Computed properties of Hf6ScGaN (P3m1)

Hf6ScGaN was modelled from Hf6In2N (P-3m1) by replacing 50% of the In by Ga in an ordered pattern, then replacing In by Sc.

Our DFT code relaxed the cell in r2SCAN, with our DFT code's soft PAW datasets, plane waves to 500 eV, Gaussian smearing of 0.1 eV. A copy was also relaxed with the hybrid HSE06 (our DFT code), PBEsol (our DFT code) and the machine-learned potential PET-OMat-S.

Computing times, on virtual CPUs of a shared Intel Xeon server
Method | k-points | One run
r2SCAN (our DFT code) | 6×6×7 | 4.3 min on 2 CPUs
PBEsol (our DFT code) | 6×6×7 | 3 min on 1 CPU
r2SCAN+SOC (our DFT code) | 6×6×7 | 8.7 min on 4 CPUs
r2SCAN-L (VASP) | 6×6×7 | not given
HSE06 (our DFT code) | 6×6×7 | 3.6 min on 16 CPUs
HISS (our DFT code) | 6×6×7 | 3.7 min on 16 CPUs
PET-OMat-S | n/a | under 1 s on 1 CPU
One run is the wall time to compute the 9-atom cell from scratch, at fixed geometry with those k-points, plus any analysis of its bands, orbitals and charges, which differs between methods.

HSE06 tends to make a metal's bands too wide and its moments too large, so a GGA is often nearer to measurement. The density of states is a broadened average over interpolated bands, and can be 20% or more from the value at the Fermi level itself.

The crystal is trigonal (P3m1). Its primitive cell in POSCAR format:
Hf6ScGaN
1.0
6.3185 0 0
-3.1592 5.472 0
0 0 5.0518
N Ga Sc Hf
1 1 1 6
Direct
0 0 0.0015
0.3333 0.6667 0.7528
0.6667 0.3333 0.2544
0.1684 0.8316 0.251
0.8334 0.1666 0.7462
0.1684 0.3368 0.251
0.8334 0.6669 0.7462
0.6632 0.8316 0.251
0.3331 0.1666 0.7462

Property | r2SCAN | HSE06 | PBEsol | PET-OMat-S
Formation energy (eV/atom) | −0.476 | −0.454 | −0.477 | −0.474
Volume per atom (Å³) | 19.41 | 19.66 | 18.85 | 19.49
Bulk modulus (GPa) | 116 | n/a | 117 | 109
Density of states at E_F (states/eV per atom) | 0.83 | 0.59 | 0.98 | n/a
Shear modulus (GPa) | 58 | n/a | 50 | 56
Debye temperature from elasticity (K) | 279 | n/a | 259 | 274
Highest phonon at Γ (cm⁻¹) | n/a | n/a | 493 | 489

It has no band gap in r2SCAN, and the states at the Fermi level are mainly Hf d. It has none in HSE06 or HISS either.

At 0 K, PBEsol finds no imaginary vibration at the zone centre.